Relaxed structures from a DFT study of H on O's site in Si2ON2 (Cmc21)

They can include metastable forms and reference structures, such as a clean host or a free molecule. Learned potentials proposed many of the starting structures, and made any amorphous part.

A periodic cell (HN32O15Si32, charge +1), relaxed in r2SCAN:
80
Lattice="8.8846 -5.5009 0 -8.8846 -5.5009 0 0 -5.5009 -9.712" pbc="T T T"
H 0 -15.499 -9.559
O 4.43 -12.625 -9.458
O -0.003 -9.822 -9.479
O -4.428 -12.634 -9.447
N -6.934 -11.681 -8.959
N -1.936 -11.667 -8.961
N 1.938 -11.661 -8.96
N 6.939 -11.688 -8.96
N -2.498 -8.931 -8.963
N 2.489 -8.924 -8.962
N -2.4 -14.401 -8.947
N 2.402 -14.396 -8.947
Si -1.572 -11.81 -7.285
Si 1.573 -11.806 -7.284
Si -6.044 -9.061 -7.272
Si -2.887 -9.075 -7.294
Si 2.884 -9.071 -7.294
Si 6.042 -9.066 -7.273
Si -1.576 -6.334 -7.273
Si 1.577 -6.329 -7.271
O -4.469 -9.4 -7.098
O 4.466 -9.4 -7.102
O 0.001 -6.664 -7.076
O 0.001 -12.132 -7.042
N -2.489 -13.058 -6.531
N 2.492 -13.053 -6.529
N -6.968 -10.307 -6.533
N -1.963 -10.308 -6.531
N 1.961 -10.303 -6.53
N 6.964 -10.313 -6.534
N -2.516 -7.563 -6.537
N 2.52 -7.558 -6.537
Si -1.572 -10.16 -4.864
Si 1.572 -10.156 -4.863
Si -6.015 -7.405 -4.857
Si -2.875 -7.411 -4.861
Si 2.877 -7.404 -4.861
Si 6.015 -7.411 -4.859
Si -1.569 -4.661 -4.852
Si 1.566 -4.656 -4.851
O 0 -9.831 -4.619
O -4.444 -7.08 -4.608
O 4.446 -7.077 -4.608
O -0.002 -4.325 -4.593
N -1.934 -11.675 -4.108
N 1.94 -11.668 -4.104
N -6.38 -8.92 -4.108
N -2.501 -8.923 -4.109
N 2.498 -8.915 -4.11
N 6.373 -8.927 -4.109
N -1.94 -6.176 -4.112
N 1.942 -6.17 -4.11
Si -2.873 -9.057 -2.445
Si 2.871 -9.049 -2.446
Si -7.315 -6.334 -2.441
Si -1.57 -6.315 -2.44
Si 1.567 -6.311 -2.439
Si 7.317 -6.339 -2.445
Si -2.88 -3.576 -2.437
Si 2.879 -3.573 -2.437
O 0.001 -12.148 -2.163
O -4.434 -9.406 -2.171
O 4.43 -9.4 -2.169
O -0.001 -6.647 -2.181
N -1.927 -10.307 -1.689
N 1.925 -10.299 -1.69
N -6.37 -7.555 -1.682
N -2.494 -7.558 -1.68
N 2.492 -7.553 -1.678
N 6.375 -7.56 -1.682
N -1.95 -4.81 -1.681
N 1.945 -4.805 -1.682
Si -2.848 -7.398 -0.011
Si 2.849 -7.39 -0.01
Si -7.208 -4.702 -0.025
Si -1.569 -4.66 -0.011
Si 1.564 -4.655 -0.011
Si 7.215 -4.705 -0.024
Si -2.883 -1.94 -0.012
Si 2.884 -1.938 -0.011

A periodic cell (HN32O15Si32, charge -1), relaxed in r2SCAN:
80
Lattice="8.8846 -5.5009 0 -8.8846 -5.5009 0 0 -5.5009 -9.712" pbc="T T T"
Si -2.803 -12.95 -9.698
Si 2.821 -12.973 -9.692
Si -7.566 -10.246 -9.671
Si 1.589 -10.184 -9.704
Si 2.906 -7.44 -9.688
Si -2.851 -7.345 -9.7
O 0.014 -9.845 -9.503
O -4.395 -12.694 -9.426
O 4.41 -12.69 -9.442
N -1.949 -11.647 -8.956
N 6.995 -11.615 -8.996
N -2.464 -8.889 -8.962
N 2.309 -14.455 -8.941
N -2.33 -14.419 -8.929
N -6.906 -11.717 -8.927
N 1.94 -11.693 -8.941
N 2.51 -8.955 -8.94
Si -1.595 -11.812 -7.284
Si 1.566 -11.841 -7.273
Si -6.075 -9.11 -7.302
Si -2.889 -9.053 -7.309
Si 2.908 -9.109 -7.276
Si 6.076 -9.093 -7.308
Si 1.585 -6.376 -7.268
Si -1.56 -6.312 -7.337
O -4.477 -9.381 -7.136
O 4.49 -9.418 -7.077
O -0.016 -12.11 -7.024
O 0.007 -6.681 -7.034
N -2.493 -13.072 -6.524
N 2.453 -13.107 -6.514
N -6.935 -10.365 -6.5
N 1.992 -10.351 -6.507
N -1.993 -10.309 -6.528
N 6.978 -10.32 -6.515
N -2.504 -7.551 -6.545
N 2.506 -7.614 -6.5
Si -1.587 -10.176 -4.861
Si -6.018 -7.45 -4.851
Si -2.864 -7.417 -4.87
Si 6.016 -7.431 -4.854
Si 1.577 -10.201 -4.844
Si 2.867 -7.458 -4.827
Si -1.567 -4.674 -4.845
Si 1.581 -4.696 -4.832
O -0.001 -9.876 -4.654
O -4.446 -7.107 -4.638
O 4.439 -7.126 -4.596
O 0.011 -4.355 -4.58
N -1.951 -11.686 -4.105
N 1.949 -11.71 -4.084
N -6.362 -8.96 -4.082
N 2.476 -8.96 -4.067
N -2.486 -8.921 -4.108
N 6.379 -8.938 -4.088
N -1.958 -6.177 -4.095
N 1.951 -6.207 -4.082
Si -2.805 -9.089 -2.416
Si 2.809 -9.12 -2.38
Si -7.323 -6.373 -2.41
Si -1.595 -6.308 -2.421
Si 1.572 -6.334 -2.41
Si 7.321 -6.335 -2.423
Si -2.914 -3.563 -2.413
Si 2.924 -3.6 -2.41
O -4.387 -9.439 -2.182
O 4.398 -9.428 -2.168
O -0.012 -6.578 -2.194
O -0.003 -1.277 -2.214
N -1.821 -10.306 -1.712
N -6.345 -7.586 -1.658
N 2.46 -7.594 -1.655
N -2.517 -7.55 -1.682
N 6.337 -7.543 -1.681
N -1.971 -4.798 -1.669
N 1.992 -4.837 -1.657
N 1.847 -10.351 -1.646
H -0.424 -8.637 -0.602
Si -1.132 -9.933 -0.099
Si -1.573 -4.641 -0.004

A periodic cell (HN32O15Si32, charge -3), relaxed in r2SCAN:
80
Lattice="8.8846 -5.5009 0 -8.8846 -5.5009 0 0 -5.5009 -9.712" pbc="T T T"
Si -2.857 -7.374 -9.695
O -4.445 -12.683 -9.453
O 4.396 -12.65 -9.5
O -0.022 -9.875 -9.509
Si -0.529 -14.446 -9.392
N 2.47 -14.499 -8.988
N -2.352 -14.401 -8.974
N -6.965 -11.737 -8.971
N 1.928 -11.711 -8.968
N -2.568 -8.972 -8.979
N 2.476 -8.972 -8.978
N -2.007 -11.654 -8.949
N -1.917 -6.281 -8.945
H -0.077 -14.344 -7.941
Si 6.095 -9.113 -7.359
Si -1.585 -6.347 -7.361
Si -1.619 -11.81 -7.285
Si 1.551 -11.838 -7.301
Si -6.066 -9.117 -7.326
Si -2.906 -9.067 -7.301
Si 2.907 -9.107 -7.319
Si 1.544 -6.372 -7.304
O 4.487 -9.386 -7.143
O -0.027 -11.97 -6.992
O -4.488 -9.367 -7.047
O -0.006 -6.677 -6.965
N -2.462 -13.104 -6.534
N 2.409 -13.121 -6.542
N -6.913 -10.382 -6.527
N 2.023 -10.357 -6.534
N 6.913 -10.359 -6.52
N -2.042 -10.33 -6.515
N -2.5 -7.59 -6.525
N 2.493 -7.615 -6.542
Si 1.555 -10.204 -4.882
Si -6.051 -7.459 -4.882
Si 2.875 -7.47 -4.872
Si 6.047 -7.452 -4.869
Si -2.896 -7.439 -4.88
Si -1.594 -4.704 -4.876
Si 1.574 -4.718 -4.872
Si -1.618 -10.186 -4.843
O -0.017 -9.85 -4.715
O -4.485 -7.098 -4.673
O 4.45 -7.156 -4.65
O -0.002 -4.405 -4.622
N -1.928 -11.721 -4.127
N 1.914 -11.719 -4.124
N -6.388 -8.972 -4.11
N 2.474 -8.969 -4.108
N 6.392 -8.956 -4.101
N -2.544 -8.929 -4.128
N -1.999 -6.188 -4.107
N 1.966 -6.219 -4.111
Si -2.793 -9.125 -2.408
Si 2.823 -9.134 -2.42
Si -7.346 -6.384 -2.441
Si 1.556 -6.359 -2.445
Si -1.627 -6.322 -2.44
Si 7.32 -6.269 -2.389
Si 2.91 -3.616 -2.434
Si -2.889 -3.546 -2.425
O -0.032 -6.591 -2.277
O -4.413 -9.444 -2.191
O 4.415 -9.418 -2.217
O -0.005 -1.306 -2.236
N -1.751 -10.241 -1.83
N 1.907 -10.385 -1.693
N -6.371 -7.606 -1.693
N 2.452 -7.61 -1.693
N -2.575 -7.531 -1.71
N 6.342 -7.544 -1.689
N 1.957 -4.854 -1.688
N -1.973 -4.807 -1.683
Si -2.847 -7.459 -0.011
Si 2.832 -7.487 -0.013
Si -7.541 -4.701 -0.008
Si -1.622 -4.669 -0.006
Si 1.554 -4.708 -0.019
Si 2.863 -1.948 -0.011

A periodic cell (HN32O15Si32, charge -2, atomic moments summing to 0.3 μB), relaxed in r2SCAN:
80
Lattice="8.8846 -5.5009 0 -8.8846 -5.5009 0 0 -5.5009 -9.712" pbc="T T T"
Si -2.829 -12.964 -9.693
Si 2.826 -13.001 -9.7
Si -7.685 -10.264 -9.669
Si -1.573 -10.154 -9.709
Si 1.595 -10.193 -9.707
Si 2.881 -7.427 -9.694
Si -2.842 -7.348 -9.694
O 4.416 -12.69 -9.453
O 0.017 -9.863 -9.492
O -4.421 -12.654 -9.44
N 2.319 -14.479 -8.968
N -1.958 -11.658 -8.955
N 1.948 -11.704 -8.952
N 7.001 -11.639 -8.977
N 2.515 -8.959 -8.951
N -2.467 -8.901 -8.961
N -2.405 -14.441 -8.947
N -6.952 -11.732 -8.932
Si -1.598 -11.813 -7.284
Si 1.568 -11.844 -7.285
Si -6.087 -9.117 -7.33
Si 2.899 -9.097 -7.282
Si 6.064 -9.092 -7.316
Si -2.894 -9.049 -7.307
Si 1.553 -6.354 -7.278
Si -1.548 -6.299 -7.328
O -4.482 -9.372 -7.14
O 4.475 -9.4 -7.053
O -0.016 -12.093 -7.027
O -0.004 -6.712 -6.951
N -2.486 -13.073 -6.521
N 2.447 -13.113 -6.525
N -6.908 -10.37 -6.491
N 1.989 -10.35 -6.522
N -2.001 -10.31 -6.525
N 6.939 -10.324 -6.499
N -2.506 -7.551 -6.541
N 2.496 -7.604 -6.513
Si -1.588 -10.171 -4.857
Si 1.583 -10.201 -4.854
Si -6.022 -7.454 -4.863
Si -2.863 -7.419 -4.868
Si 6.025 -7.424 -4.851
Si 2.868 -7.456 -4.845
Si -1.572 -4.674 -4.845
Si 1.588 -4.701 -4.838
O 0.002 -9.875 -4.664
O -4.448 -7.117 -4.643
O 4.442 -7.126 -4.609
O 0.012 -4.369 -4.592
N -1.962 -11.672 -4.095
N 1.958 -11.709 -4.102
N -6.369 -8.959 -4.085
N 2.489 -8.959 -4.086
N -2.48 -8.916 -4.098
N 6.402 -8.925 -4.082
N -1.965 -6.173 -4.088
N 1.957 -6.208 -4.083
Si -2.799 -9.094 -2.397
Si 2.829 -9.129 -2.393
Si -7.315 -6.35 -2.417
Si -1.594 -6.311 -2.416
Si 1.579 -6.342 -2.414
Si 7.335 -6.302 -2.406
Si 2.917 -3.593 -2.413
Si -2.884 -3.547 -2.409
O 0.006 -12.282 -2.283
O -4.394 -9.425 -2.187
O 4.429 -9.399 -2.184
O -0.008 -6.586 -2.201
N 1.903 -10.355 -1.664
N -1.821 -10.289 -1.683
N -6.361 -7.588 -1.665
N 2.476 -7.595 -1.67
N -2.521 -7.544 -1.677
N 6.365 -7.534 -1.671
N -1.956 -4.795 -1.666
N 1.987 -4.838 -1.663
H -0.374 -8.617 -0.502
Si -1.048 -9.959 -0.015

A periodic cell (HN32O15Si32, atomic moments summing to 0.6 μB), relaxed in r2SCAN:
80
Lattice="8.8846 -5.5009 0 -8.8846 -5.5009 0 0 -5.5009 -9.712" pbc="T T T"
Si -7.221 -10.144 -9.709
Si 7.222 -10.148 -9.71
H -0.001 -15.387 -9.548
O -4.466 -12.531 -9.515
O 4.467 -12.526 -9.52
O -0.001 -9.852 -9.459
N -2.625 -14.421 -8.956
N 2.631 -14.419 -8.957
N -6.926 -11.682 -8.96
N -1.949 -11.688 -8.964
N 1.948 -11.687 -8.963
N 6.927 -11.684 -8.96
N -2.512 -8.939 -8.962
N 2.508 -8.937 -8.963
Si -1.571 -11.833 -7.292
Si 1.571 -11.832 -7.291
Si -5.97 -9.064 -7.273
Si -2.849 -9.075 -7.28
Si 2.848 -9.073 -7.281
Si 5.971 -9.066 -7.273
Si -1.577 -6.311 -7.295
Si 1.577 -6.31 -7.295
O 0 -12.185 -7.06
O 0 -6.613 -7.055
O -4.411 -9.402 -6.974
O 4.41 -9.402 -6.979
N -2.512 -13.058 -6.534
N 2.513 -13.056 -6.533
N -6.927 -10.301 -6.545
N -1.912 -10.315 -6.539
N 1.912 -10.313 -6.539
N 6.926 -10.303 -6.543
N -2.481 -7.561 -6.533
N 2.483 -7.56 -6.533
Si -1.568 -10.167 -4.859
Si 1.567 -10.166 -4.859
Si -6.016 -7.413 -4.858
Si -2.869 -7.416 -4.865
Si 2.87 -7.414 -4.864
Si 6.016 -7.415 -4.859
Si -1.575 -4.667 -4.87
Si 1.574 -4.666 -4.871
O 0 -9.832 -4.594
O -4.442 -7.091 -4.612
O 4.442 -7.09 -4.612
O 0 -4.348 -4.635
N -1.938 -11.68 -4.111
N 1.938 -11.678 -4.11
N -6.399 -8.924 -4.111
N -2.505 -8.929 -4.114
N 2.504 -8.927 -4.115
N 6.397 -8.926 -4.11
N -1.946 -6.175 -4.109
N 1.946 -6.174 -4.109
Si -2.896 -9.073 -2.446
Si 2.894 -9.07 -2.446
Si -7.306 -6.313 -2.432
Si -1.572 -6.335 -2.437
Si 1.571 -6.334 -2.437
Si 7.306 -6.314 -2.433
Si -2.844 -3.576 -2.437
Si 2.842 -3.575 -2.438
O 0 -12.089 -2.177
O -4.469 -9.381 -2.199
O 4.467 -9.38 -2.198
O -0.001 -6.671 -2.197
N -2.015 -10.328 -1.682
N 2.013 -10.326 -1.682
N -6.421 -7.578 -1.677
N -2.501 -7.571 -1.68
N 2.5 -7.569 -1.679
N 6.423 -7.58 -1.677
N -1.933 -4.825 -1.679
N 1.93 -4.823 -1.68
Si -2.903 -7.403 -0.013
Si 2.904 -7.4 -0.013
Si -1.575 -4.675 -0.004
Si 1.572 -4.674 -0.004
Si -2.86 -1.924 -0.013
Si 2.859 -1.923 -0.012

A periodic cell (HN32O15Si32, atomic moments summing to 0.6 μB), relaxed in r2SCAN:
80
Lattice="8.8846 -5.5009 0 -8.8846 -5.5009 0 0 -5.5009 -9.712" pbc="T T T"
Si 1.587 -10.193 -9.71
Si -7.216 -10.145 -9.699
H -0.141 -15.358 -9.556
O -4.456 -12.547 -9.51
O 4.492 -12.531 -9.522
O 0.012 -9.877 -9.446
N -2.621 -14.448 -8.955
N -6.924 -11.694 -8.956
N -1.936 -11.718 -8.962
N 1.973 -11.702 -8.958
N 6.958 -11.709 -8.957
N -2.497 -8.962 -8.96
N 2.519 -8.95 -8.959
N -6.213 -8.935 -8.953
Si -1.551 -11.858 -7.291
Si 1.589 -11.85 -7.287
Si -5.946 -9.079 -7.268
Si -2.83 -9.098 -7.276
Si 2.858 -9.088 -7.277
Si 5.978 -9.087 -7.27
Si -1.56 -6.334 -7.288
Si 1.592 -6.321 -7.289
O 0.019 -12.217 -7.064
O -4.39 -9.426 -6.962
O 4.419 -9.423 -6.97
O 0.017 -6.627 -7.034
N -2.498 -13.08 -6.533
N 2.536 -13.069 -6.528
N -6.909 -10.312 -6.541
N -1.888 -10.337 -6.54
N 1.917 -10.326 -6.536
N 6.938 -10.324 -6.544
N -2.468 -7.583 -6.53
N 2.5 -7.572 -6.53
Si -1.552 -10.191 -4.858
Si 1.581 -10.181 -4.854
Si -6.001 -7.427 -4.851
Si -2.854 -7.44 -4.861
Si 2.885 -7.428 -4.861
Si 6.03 -7.437 -4.858
Si -1.562 -4.69 -4.87
Si 1.587 -4.681 -4.868
O 0.013 -9.855 -4.579
O -4.425 -7.115 -4.602
O 4.458 -7.11 -4.607
O 0.011 -4.369 -4.638
N -1.924 -11.703 -4.111
N 1.959 -11.689 -4.101
N -2.491 -8.954 -4.113
N -6.395 -8.935 -4.106
N 2.514 -8.94 -4.111
N 6.412 -8.948 -4.11
N -1.931 -6.199 -4.108
N 1.964 -6.187 -4.104
Si -2.891 -9.095 -2.447
Si 2.911 -9.084 -2.444
Si -1.557 -6.359 -2.435
Si 1.586 -6.35 -2.433
Si -7.292 -6.323 -2.425
Si 7.318 -6.336 -2.434
Si -2.827 -3.6 -2.437
Si 2.848 -3.589 -2.434
O 0.013 -12.097 -2.178
O -4.463 -9.4 -2.2
O 4.483 -9.399 -2.199
O 0.015 -6.699 -2.198
N -2.019 -10.357 -1.681
N 2.027 -10.338 -1.674
N -6.412 -7.593 -1.671
N -2.489 -7.595 -1.677
N 2.523 -7.582 -1.675
N 6.444 -7.606 -1.674
N -1.917 -4.848 -1.676
N 1.937 -4.837 -1.675
Si -2.896 -7.427 -0.012
Si 2.93 -7.414 -0.009
Si -1.559 -4.699 -0.001
Si 7.213 -4.675 -0.003
Si -2.838 -1.947 -0.01
Si 2.867 -1.934 -0.007

A periodic cell (HN32O15Si32, charge -1), relaxed in r2SCAN:
80
Lattice="8.8846 -5.5009 0 -8.8846 -5.5009 0 0 -5.5009 -9.712" pbc="T T T"
Si -2.83 -12.943 -9.694
Si -1.166 -15.672 -9.557
O 4.407 -12.684 -9.467
O 0.001 -9.846 -9.507
O -4.43 -12.661 -9.443
N 2.29 -14.43 -8.994
N -7.023 -11.665 -9.002
N 1.948 -11.663 -8.99
N 6.978 -11.7 -8.98
N -2.492 -8.917 -8.965
N 2.473 -8.904 -8.991
N -2.289 -14.396 -8.94
N -1.962 -11.65 -8.948
H 8.468 -10.177 -8.128
Si -6.089 -9.09 -7.351
Si -1.584 -11.795 -7.28
Si 1.585 -11.803 -7.316
Si 2.904 -9.052 -7.336
Si 6.089 -9.067 -7.304
Si -2.898 -9.047 -7.301
Si -1.534 -6.286 -7.305
Si 1.536 -6.33 -7.311
O -4.493 -9.373 -7.161
O 4.487 -9.343 -7.178
O 0.004 -12.064 -7.053
O 0.002 -6.742 -6.944
N 2.47 -13.078 -6.567
N 2.01 -10.309 -6.56
N 2.524 -7.551 -6.569
N -2.452 -13.063 -6.51
N 6.85 -10.351 -6.461
N -6.953 -10.332 -6.539
N -2.004 -10.303 -6.517
N -2.497 -7.555 -6.537
Si -1.571 -10.156 -4.855
Si 1.599 -10.169 -4.895
Si -6.007 -7.438 -4.9
Si -2.851 -7.42 -4.861
Si 2.886 -7.414 -4.893
Si 1.567 -4.674 -4.872
Si 6.04 -7.401 -4.845
Si -1.594 -4.67 -4.835
O 0.02 -9.852 -4.685
O -4.438 -7.117 -4.645
O 4.456 -7.083 -4.634
O -0.007 -4.35 -4.619
N 1.959 -11.69 -4.154
N -1.938 -11.656 -4.081
N -6.37 -8.941 -4.122
N -2.456 -8.912 -4.074
N 2.518 -8.927 -4.137
N 6.399 -8.907 -4.081
N -1.957 -6.173 -4.077
N 1.95 -6.185 -4.125
Si 2.862 -9.083 -2.454
Si -7.292 -6.336 -2.479
Si 1.579 -6.314 -2.453
Si -2.786 -9.1 -2.376
Si -1.581 -6.313 -2.414
Si 7.343 -6.288 -2.397
Si 2.927 -3.575 -2.449
Si -2.87 -3.546 -2.418
O 0.029 -12.211 -2.232
O -4.388 -9.416 -2.193
O 4.439 -9.38 -2.191
O 0.004 -6.61 -2.185
N 1.935 -10.326 -1.74
N -6.341 -7.556 -1.711
N -2.482 -7.555 -1.656
N 2.482 -7.569 -1.705
N 6.382 -7.536 -1.675
N -1.956 -4.799 -1.671
N 1.973 -4.807 -1.702
N -1.82 -10.291 -1.617
Si 1.296 -10.166 -0.105
Si 2.82 -7.451 -0.024
Si -1.582 -4.652 -0.002
Si 1.576 -4.653 -0.034
Si -2.872 -1.898 -0.002
Si 2.859 -1.885 -0.023

A periodic cell (HN32O15Si32, charge -1), relaxed in r2SCAN:
80
Lattice="8.8846 -5.5009 0 -8.8846 -5.5009 0 0 -5.5009 -9.712" pbc="T T T"
Si 1.196 -15.668 -9.696
Si -2.815 -12.949 -9.71
Si 2.816 -12.947 -9.707
O -0.001 -9.841 -9.504
O -4.413 -12.689 -9.441
O 4.416 -12.68 -9.446
N -2.238 -14.411 -8.962
N 2.242 -14.408 -8.957
N -7.024 -11.674 -8.985
N 7.032 -11.672 -8.987
N -1.957 -11.649 -8.967
N 1.957 -11.649 -8.964
N -2.478 -8.9 -8.976
N 2.478 -8.902 -8.974
H 0.034 -4.725 -8.157
Si -1.586 -11.79 -7.296
Si 1.585 -11.79 -7.293
Si -6.111 -9.077 -7.323
Si 6.112 -9.079 -7.328
Si -2.915 -9.043 -7.321
Si 2.914 -9.044 -7.318
Si -1.515 -6.314 -7.299
Si 1.516 -6.309 -7.299
O -4.507 -9.352 -7.19
O 4.507 -9.357 -7.191
O -0.001 -12.044 -7.048
O 0 -6.79 -6.9
N -2.524 -7.545 -6.556
N 2.523 -7.545 -6.554
N -2.455 -13.068 -6.538
N 2.453 -13.066 -6.532
N -6.914 -10.341 -6.493
N -2.02 -10.299 -6.538
N 2.019 -10.299 -6.534
N 6.923 -10.34 -6.5
Si -1.588 -10.155 -4.878
Si 1.586 -10.154 -4.874
Si -6.027 -7.414 -4.868
Si -2.873 -7.41 -4.877
Si 2.871 -7.411 -4.875
Si 6.025 -7.416 -4.873
Si -1.577 -4.669 -4.848
Si 1.579 -4.669 -4.845
O -0.001 -9.846 -4.69
O -4.451 -7.093 -4.637
O 4.45 -7.095 -4.637
O 0.001 -4.348 -4.599
N -1.947 -11.668 -4.12
N 1.946 -11.665 -4.113
N -6.386 -8.918 -4.097
N -2.492 -8.914 -4.106
N 2.487 -8.913 -4.1
N 6.385 -8.921 -4.101
N -1.956 -6.176 -4.098
N 1.956 -6.176 -4.094
Si -2.832 -9.085 -2.417
Si 2.824 -9.086 -2.409
Si -7.318 -6.305 -2.434
Si -1.582 -6.309 -2.43
Si 1.58 -6.309 -2.428
Si 7.314 -6.309 -2.442
Si -2.899 -3.554 -2.431
Si 2.894 -3.552 -2.428
O -0.002 -12.205 -2.229
O -4.419 -9.392 -2.189
O 4.414 -9.393 -2.189
O -0.001 -6.606 -2.182
N -1.89 -10.307 -1.683
N 1.88 -10.304 -1.671
N -2.485 -7.558 -1.678
N 2.482 -7.557 -1.674
N -6.361 -7.537 -1.686
N 6.359 -7.538 -1.689
N -1.964 -4.796 -1.685
N 1.96 -4.796 -1.682
Si -1.205 -10.166 -0.009
Si -1.58 -4.646 -0.016
Si 1.579 -4.646 -0.013
Si -2.86 -1.879 -0.005
Si 2.862 -1.882 -0.004

A periodic cell (HN32O15Si32, charge -2, atomic moments summing to 0.3 μB), relaxed in r2SCAN:
80
Lattice="8.8846 -5.5009 0 -8.8846 -5.5009 0 0 -5.5009 -9.712" pbc="T T T"
Si -2.825 -12.958 -9.691
Si -1.583 -10.146 -9.709
Si -2.874 -7.366 -9.699
Si -1.069 -15.628 -9.611
O 4.395 -12.694 -9.468
O -4.421 -12.645 -9.461
O 0.006 -9.844 -9.511
N 2.311 -14.458 -8.988
N 1.946 -11.669 -8.979
N 6.941 -11.653 -8.966
N -6.971 -11.645 -8.972
N -1.959 -11.649 -8.951
N -2.482 -8.901 -8.961
N 2.486 -8.906 -8.979
N -2.352 -14.42 -8.948
H 8.535 -10.119 -8.143
Si -6.078 -9.099 -7.357
Si -1.587 -11.799 -7.283
Si 1.579 -11.816 -7.308
Si 2.89 -9.053 -7.318
Si 6.067 -9.072 -7.317
Si -2.888 -9.036 -7.299
Si -1.534 -6.265 -7.32
Si 1.546 -6.317 -7.317
O -4.477 -9.366 -7.135
O 4.468 -9.35 -7.114
O -0.002 -12.075 -7.038
O 0.003 -6.718 -6.951
N 2.469 -13.085 -6.558
N 1.993 -10.315 -6.554
N -2.468 -13.06 -6.517
N -6.93 -10.333 -6.518
N -1.993 -10.299 -6.521
N 6.859 -10.333 -6.462
N 2.501 -7.558 -6.55
N -2.484 -7.544 -6.535
Si -1.578 -10.157 -4.855
Si 1.595 -10.178 -4.885
Si -6.007 -7.437 -4.894
Si -2.847 -7.41 -4.865
Si 2.869 -7.418 -4.881
Si 6.027 -7.403 -4.851
Si 1.576 -4.672 -4.862
Si -1.591 -4.66 -4.836
O 0.015 -9.866 -4.675
O -4.435 -7.114 -4.648
O 4.443 -7.093 -4.633
O -0.002 -4.347 -4.614
N -1.965 -11.652 -4.09
N 1.971 -11.69 -4.144
N -6.37 -8.936 -4.107
N -2.457 -8.902 -4.083
N 2.504 -8.928 -4.128
N 6.398 -8.902 -4.076
N -1.96 -6.162 -4.075
N 1.95 -6.182 -4.108
Si -7.314 -6.339 -2.466
Si -2.777 -9.093 -2.382
Si 2.837 -9.092 -2.44
Si -1.585 -6.301 -2.41
Si 1.584 -6.312 -2.436
Si 7.339 -6.289 -2.403
Si 2.927 -3.563 -2.432
Si -2.885 -3.535 -2.41
O 0.011 -12.279 -2.33
O -4.384 -9.398 -2.198
O 4.425 -9.382 -2.198
O 0.002 -6.571 -2.192
N -1.808 -10.285 -1.653
N 1.898 -10.327 -1.744
N -6.354 -7.553 -1.69
N 2.477 -7.572 -1.696
N -2.481 -7.547 -1.661
N 6.368 -7.527 -1.668
N -1.966 -4.788 -1.665
N 1.988 -4.806 -1.687
Si 1.163 -10.148 -0.121
Si 2.805 -7.479 -0.008
Si 1.586 -4.656 -0.02
Si 2.862 -1.863 0

A periodic cell (HN32O15Si32, charge -3), relaxed in r2SCAN:
80
Lattice="8.8846 -5.5009 0 -8.8846 -5.5009 0 0 -5.5009 -9.712" pbc="T T T"
Si -2.793 -12.993 -9.708
Si 2.842 -13.016 -9.679
Si 1.612 -10.205 -9.696
Si -2.829 -7.352 -9.696
O -4.375 -12.69 -9.457
O 4.437 -12.663 -9.458
O 0.026 -9.875 -9.494
Si -7.757 -10.313 -9.37
N -2.401 -14.479 -8.953
N -1.929 -11.68 -8.97
N 7.027 -11.662 -8.979
N 2.552 -8.99 -8.964
N -2.463 -8.916 -8.973
N 1.973 -6.318 -8.992
N 2.371 -14.47 -8.917
N 1.959 -11.712 -8.939
Si 1.385 -6.137 -7.391
Si -1.575 -11.829 -7.294
Si 1.594 -11.829 -7.267
Si -6.05 -9.1 -7.283
Si -2.876 -9.05 -7.312
Si 6.04 -9.106 -7.326
Si 2.863 -9.023 -7.267
Si -1.539 -6.313 -7.326
O -4.447 -9.377 -7.118
O 0.005 -12.113 -7.031
O 4.451 -9.373 -7.044
O -0.048 -6.802 -6.819
N -2.543 -7.545 -6.554
N -2.477 -13.083 -6.538
N 2.487 -13.079 -6.499
N -1.97 -10.315 -6.545
N 1.975 -10.32 -6.517
N 6.928 -10.331 -6.511
N 2.446 -7.535 -6.545
N -6.786 -10.359 -6.408
Si -1.584 -10.179 -4.872
Si -2.875 -7.417 -4.884
Si 2.838 -7.434 -4.896
Si 6.007 -7.434 -4.873
Si -1.563 -4.678 -4.861
Si 1.585 -10.18 -4.843
Si -6.028 -7.433 -4.832
Si 1.613 -4.704 -4.817
O -0.005 -9.88 -4.647
O -4.448 -7.11 -4.601
O 4.432 -7.129 -4.636
O 0.019 -4.374 -4.61
N -1.964 -11.687 -4.12
N 1.95 -11.691 -4.089
N -6.384 -8.938 -4.065
N -2.494 -8.923 -4.13
N 2.479 -8.931 -4.084
N 6.399 -8.932 -4.095
N -1.964 -6.178 -4.102
N 1.964 -6.204 -4.056
Si -2.824 -9.096 -2.439
Si 2.797 -9.142 -2.377
Si 1.586 -6.354 -2.4
Si -7.303 -6.313 -2.383
Si -1.591 -6.317 -2.432
Si 7.341 -6.323 -2.435
Si -2.897 -3.554 -2.42
Si 2.903 -3.595 -2.412
O 0.012 -12.279 -2.276
O -4.405 -9.448 -2.202
O 4.418 -9.396 -2.196
O -0.01 -6.59 -2.207
N -1.845 -10.297 -1.748
N -6.338 -7.591 -1.683
N -2.527 -7.555 -1.706
N 6.37 -7.544 -1.68
N -1.958 -4.803 -1.676
N 1.983 -4.843 -1.655
N 1.874 -10.337 -1.641
N 2.479 -7.597 -1.646
H -0.464 -8.548 -0.513
Si -1.074 -9.946 -0.14
Si -1.562 -4.664 -0.007
Si 2.927 -1.97 -0.009
